Monoclinic Bi2In2Te5S from first principles

This crystal was derived from BiInSe3 (R3m) by replacing Se by S, then replacing 83.3% of the S by Te in an ordered pattern.

How was it computed?
Our DFT code relaxed the cell in rVV10, with our DFT code's soft PAW datasets, plane waves to 420 eV, Gaussian smearing of 0.02 eV. A copy was also relaxed with the hybrid HSE06+D3(BJ) (our DFT code).

Computing times, on virtual CPUs of a shared AMD EPYC server
Method | k-points | One run
rVV10 (our DFT code) | 7×4×3 | 85 s on 1 CPU
r2SCAN+D3(BJ) (VASP) | 7×4×3 | not given
SCAN+rVV10 (VASP) | 7×4×3 | not given
HSE06+D3(BJ) (our DFT code) | 4×3×2 | 91 s on 2 CPUs
One run is the wall time to compute the 10-atom cell from scratch, at fixed geometry with those k-points, plus any analysis of its bands, orbitals and charges, which differs between methods. Semilocal runs correct the energies, forces and stresses of HSE06+D3(BJ) (our DFT code) for a coarse k-mesh, and a single run's time leaves them out.

Spin-orbit coupling is left out of the properties listed below, though the crystal holds Bi and Te. The formation energy's elemental references include the S8 molecule. HSE06+D3(BJ) (our DFT code): In tests on layered crystals, this functional made a layer's own lattice about 1% too small, and put the layers about 3% too close. The HSE06+D3(BJ) k-mesh is coarse, which can put its gap about 0.1 eV off. The geometry comes from the rVV10 functional, which tends to make lattice constants too large, by up to about 3%.

Where are the atoms?
data_Bi2In2Te5S
_symmetry_space_group_name_H-M 'Pm'
_symmetry_Int_Tables_number 6
_cell_length_a 7.469
_cell_length_b 4.366
_cell_length_c 10.387
_cell_angle_alpha 90
_cell_angle_beta 105.22
_cell_angle_gamma 90
loop_
_atom_site_label
_atom_site_fract_x
_atom_site_fract_y
_atom_site_fract_z
Te1 0.9073 0.5 0.1883
Te2 0.3951 0 0.1955
Te3 0.0927 0.5 0.7964
Te4 0.5826 0 0.7965
Te5 0.8145 0 0.4546
S1 0.3309 0.5 0.4787
In1 0.2158 0 0.5869
In2 0.6914 0.5 0.6082
Bi1 0.0071 0 0.0036
Bi2 0.5058 0.5 0.021

What does the calculation predict?
Property | Method and value
Band gap (eV) | rVV10 gives 0.06, HSE06+D3(BJ) gives 0.47
Formation energy (eV/atom) | rVV10 gives −0.264, HSE06+D3(BJ) gives −0.343
Volume per atom (Å³) | rVV10 gives 32.69, HSE06+D3(BJ) gives 29.36
Harmonic-mean hole mass (m_e) | HSE06+D3(BJ) gives 0.45

What is known of its stability?
At 0 K, rVV10 finds almost no stiffness against one strain. Its rVV10 energy of mixing from BiInS3 and BiInTe3 in the R3m structure is +16 meV/atom.